Relaxed structures: MgRh2Zn3Si2

In MgRh2Zn3Si2, one Si atom in 8 (site 1 of 2) was replaced by Ge, As or Bi. All runs used one cell of 32 atoms, in which the atoms and the lattice relaxed.

MgRh2Zn3Si2 (P3m1), relaxed in BEEF-vdW (VASP):
{"group": "P3m1", "cell": {"a": 4.112, "c": 8.461}, "sites": [["Mg", "1a", 0, 0, 0.0005], ["Rh", "1a", 0, 0, 0.6707], ["Rh", "1b", "1/3", "2/3", 0.1776], ["Si", "1c", "2/3", "1/3", 0.1847], ["Si", "1c", "2/3", "1/3", 0.6801], ["Zn", "1a", 0, 0, 0.3526], ["Zn", "1b", "1/3", "2/3", 0.4979], ["Zn", "1b", "1/3", "2/3", 0.8407]]}

Ge substituting for Si (site 1 of 2) in MgRh2Zn3Si2 (P3m1), 1 in 8, relaxed in r2SCAN (VASP):
{"group": "P3m1", "cell": {"a": 8.151, "c": 8.348}, "sites": [["Ge", "1a", 0, 0, 0.3185], ["Mg", "1c", "2/3", "1/3", 0.9982], ["Mg", "3d", 0.1669, 0.3338, 0], ["Rh", "1b", "1/3", "2/3", 0.8221], ["Rh", "1c", "2/3", "1/3", 0.3297], ["Rh", "3d", 0.1702, 0.3404, 0.3301], ["Rh", "3d", 0.3333, 0.1666, 0.8222], ["Si", "1a", 0, 0, 0.8136], ["Si", "3d", 0.0005, 0.5002, 0.8133], ["Si", "3d", 0.5004, 0.0007, 0.3203], ["Zn", "1b", "1/3", "2/3", 0.1605], ["Zn", "1b", "1/3", "2/3", 0.5031], ["Zn", "1c", "2/3", "1/3", 0.648], ["Zn", "3d", 0.1665, 0.3331, 0.6473], ["Zn", "3d", 0.3352, 0.1676, 0.5028], ["Zn", "3d", 0.3365, 0.1682, 0.1598]]}

Ge substituting for Si (site 1 of 2) in MgRh2Zn3Si2 (P3m1), 1 in 8, relaxed in PBEsol (VASP):
{"group": "P3m1", "cell": {"a": 8.133, "c": 8.287}, "sites": [["Ge", "1a", 0, 0, 0.3192], ["Mg", "1c", "2/3", "1/3", 0.9989], ["Mg", "3d", 0.1667, 0.3334, 0.0009], ["Rh", "1b", "1/3", "2/3", 0.8219], ["Rh", "1c", "2/3", "1/3", 0.3302], ["Rh", "3d", 0.1701, 0.3403, 0.3306], ["Rh", "3d", 0.3333, 0.1666, 0.8219], ["Si", "1a", 0, 0, 0.8122], ["Si", "3d", 0.0005, 0.5003, 0.8122], ["Si", "3d", 0.5003, 0.0006, 0.3208], ["Zn", "1b", "1/3", "2/3", 0.1593], ["Zn", "1b", "1/3", "2/3", 0.5035], ["Zn", "1c", "2/3", "1/3", 0.6484], ["Zn", "3d", 0.1665, 0.333, 0.647], ["Zn", "3d", 0.3365, 0.1682, 0.5032], ["Zn", "3d", 0.337, 0.1685, 0.1593]]}

Ge substituting for Si (site 1 of 2) in MgRh2Zn3Si2 (P3m1), 1 in 8, relaxed in BEEF-vdW (VASP):
{"group": "P3m1", "cell": {"a": 8.256, "c": 8.459}, "sites": [["Ge", "1a", 0, 0, 0.3181], ["Mg", "1c", "2/3", "1/3", 0.9969], ["Mg", "3d", 0.1666, 0.3331, 0.9996], ["Rh", "1b", "1/3", "2/3", 0.8229], ["Rh", "1c", "2/3", "1/3", 0.3292], ["Rh", "3d", 0.1709, 0.3417, 0.3297], ["Rh", "3d", 0.3333, 0.1667, 0.8228], ["Si", "1a", 0, 0, 0.8156], ["Si", "3d", 0.0007, 0.5003, 0.8156], ["Si", "3d", 0.5004, 0.0009, 0.3198], ["Zn", "1b", "1/3", "2/3", 0.1575], ["Zn", "1b", "1/3", "2/3", 0.5039], ["Zn", "1c", "2/3", "1/3", 0.6492], ["Zn", "3d", 0.1663, 0.3327, 0.6474], ["Zn", "3d", 0.3372, 0.1686, 0.5032], ["Zn", "3d", 0.3378, 0.1689, 0.1579]]}

As substituting for Si (site 1 of 2) in MgRh2Zn3Si2 (P3m1), 1 in 8, relaxed in r2SCAN (VASP):
{"group": "P3m1", "cell": {"a": 8.168, "c": 8.316}, "sites": [["As", "1a", 0, 0, 0.3196], ["Mg", "1c", "2/3", "1/3", 0.9953], ["Mg", "3d", 0.1676, 0.3351, 0.9985], ["Rh", "1b", "1/3", "2/3", 0.8216], ["Rh", "1c", "2/3", "1/3", 0.3291], ["Rh", "3d", 0.1691, 0.3383, 0.3296], ["Rh", "3d", 0.3329, 0.1664, 0.8225], ["Si", "1a", 0, 0, 0.8138], ["Si", "3d", 0.0004, 0.5002, 0.3209], ["Si", "3d", 0.0007, 0.5003, 0.8131], ["Zn", "1b", "1/3", "2/3", 0.1625], ["Zn", "1b", "1/3", "2/3", 0.5011], ["Zn", "1c", "2/3", "1/3", 0.6522], ["Zn", "3d", 0.1669, 0.3338, 0.649], ["Zn", "3d", 0.3402, 0.1701, 0.1571], ["Zn", "3d", 0.3407, 0.1703, 0.5045]]}

As substituting for Si (site 1 of 2) in MgRh2Zn3Si2 (P3m1), 1 in 8, relaxed in PBEsol (VASP):
{"group": "P3m1", "cell": {"a": 8.151, "c": 8.253}, "sites": [["As", "1a", 0, 0, 0.3198], ["Mg", "1c", "2/3", "1/3", 0.9963], ["Mg", "3d", 0.1674, 0.3347, 0.9996], ["Rh", "1b", "1/3", "2/3", 0.8215], ["Rh", "1c", "2/3", "1/3", 0.3296], ["Rh", "3d", 0.1692, 0.3383, 0.3302], ["Rh", "3d", 0.333, 0.1665, 0.8222], ["Si", "1a", 0, 0, 0.8125], ["Si", "3d", 0.0001, 0.5001, 0.3217], ["Si", "3d", 0.0006, 0.5003, 0.812], ["Zn", "1b", "1/3", "2/3", 0.1617], ["Zn", "1b", "1/3", "2/3", 0.5015], ["Zn", "1c", "2/3", "1/3", 0.6511], ["Zn", "3d", 0.1669, 0.3337, 0.6489], ["Zn", "3d", 0.3398, 0.1699, 0.5042], ["Zn", "3d", 0.3401, 0.1701, 0.1569]]}

As substituting for Si (site 1 of 2) in MgRh2Zn3Si2 (P3m1), 1 in 8, relaxed in BEEF-vdW (VASP):
{"group": "P3m1", "cell": {"a": 8.274, "c": 8.43}, "sites": [["As", "1a", 0, 0, 0.319], ["Mg", "1c", "2/3", "1/3", 0.9944], ["Mg", "3d", 0.1672, 0.3343, 0.9982], ["Rh", "1b", "1/3", "2/3", 0.8226], ["Rh", "1c", "2/3", "1/3", 0.3288], ["Rh", "3d", 0.1701, 0.3402, 0.3293], ["Rh", "3d", 0.333, 0.1665, 0.823], ["Si", "1a", 0, 0, 0.8154], ["Si", "3d", 0, 0.5, 0.3207], ["Si", "3d", 0.0009, 0.5004, 0.8155], ["Zn", "1b", "1/3", "2/3", 0.1596], ["Zn", "1b", "1/3", "2/3", 0.5016], ["Zn", "1c", "2/3", "1/3", 0.6522], ["Zn", "3d", 0.1668, 0.3337, 0.6493], ["Zn", "3d", 0.3406, 0.1703, 0.5043], ["Zn", "3d", 0.341, 0.1705, 0.1555]]}

Bi substituting for Si (site 1 of 2) in MgRh2Zn3Si2 (P3m1), 1 in 8, relaxed in r2SCAN (VASP):
{"group": "P3m1", "cell": {"a": 8.269, "c": 8.322}, "sites": [["Bi", "1a", 0, 0, 0.3226], ["Mg", "1c", "2/3", "1/3", 0.989], ["Mg", "3d", 0.166, 0.3321, 0.9986], ["Rh", "1b", "1/3", "2/3", 0.8237], ["Rh", "1c", "2/3", "1/3", 0.3283], ["Rh", "3d", 0.1806, 0.3613, 0.3305], ["Rh", "3d", 0.3334, 0.1667, 0.8227], ["Si", "1a", 0, 0, 0.8127], ["Si", "3d", 0.0021, 0.501, 0.8146], ["Si", "3d", 0.5024, 0.0049, 0.3198], ["Zn", "1b", "1/3", "2/3", 0.1525], ["Zn", "1b", "1/3", "2/3", 0.5088], ["Zn", "1c", "2/3", "1/3", 0.656], ["Zn", "3d", 0.1661, 0.3323, 0.6489], ["Zn", "3d", 0.3517, 0.1758, 0.1532], ["Zn", "3d", 0.352, 0.176, 0.5074]]}

Bi substituting for Si (site 1 of 2) in MgRh2Zn3Si2 (P3m1), 1 in 8, relaxed in PBEsol (VASP):
{"group": "P3m1", "cell": {"a": 8.248, "c": 8.261}, "sites": [["Bi", "1a", 0, 0, 0.3236], ["Mg", "1c", "2/3", "1/3", 0.9904], ["Mg", "3d", 0.166, 0.3321, 0.9997], ["Rh", "1b", "1/3", "2/3", 0.8236], ["Rh", "1c", "2/3", "1/3", 0.3286], ["Rh", "3d", 0.1806, 0.3612, 0.3312], ["Rh", "3d", 0.3334, 0.1667, 0.8224], ["Si", "1a", 0, 0, 0.8116], ["Si", "3d", 0.0019, 0.501, 0.8135], ["Si", "3d", 0.5025, 0.0051, 0.3201], ["Zn", "1b", "1/3", "2/3", 0.1526], ["Zn", "1b", "1/3", "2/3", 0.5094], ["Zn", "1c", "2/3", "1/3", 0.6553], ["Zn", "3d", 0.1657, 0.3314, 0.6488], ["Zn", "3d", 0.3507, 0.1753, 0.1528], ["Zn", "3d", 0.3515, 0.1758, 0.507]]}

Bi substituting for Si (site 1 of 2) in MgRh2Zn3Si2 (P3m1), 1 in 8, relaxed in BEEF-vdW (VASP):
{"group": "P3m1", "cell": {"a": 8.379, "c": 8.439}, "sites": [["Bi", "1a", 0, 0, 0.3249], ["Mg", "1c", "2/3", "1/3", 0.9886], ["Mg", "3d", 0.1653, 0.3307, 0.9982], ["Rh", "1b", "1/3", "2/3", 0.8246], ["Rh", "1c", "2/3", "1/3", 0.3277], ["Rh", "3d", 0.182, 0.364, 0.3298], ["Rh", "3d", 0.3336, 0.1668, 0.8231], ["Si", "1a", 0, 0, 0.8139], ["Si", "3d", 0.0022, 0.5011, 0.8172], ["Si", "3d", 0.5029, 0.0057, 0.3189], ["Zn", "1b", "1/3", "2/3", 0.1494], ["Zn", "1b", "1/3", "2/3", 0.5103], ["Zn", "1c", "2/3", "1/3", 0.6574], ["Zn", "3d", 0.1656, 0.3313, 0.6487], ["Zn", "3d", 0.3516, 0.1758, 0.1516], ["Zn", "3d", 0.3534, 0.1767, 0.5073]]}
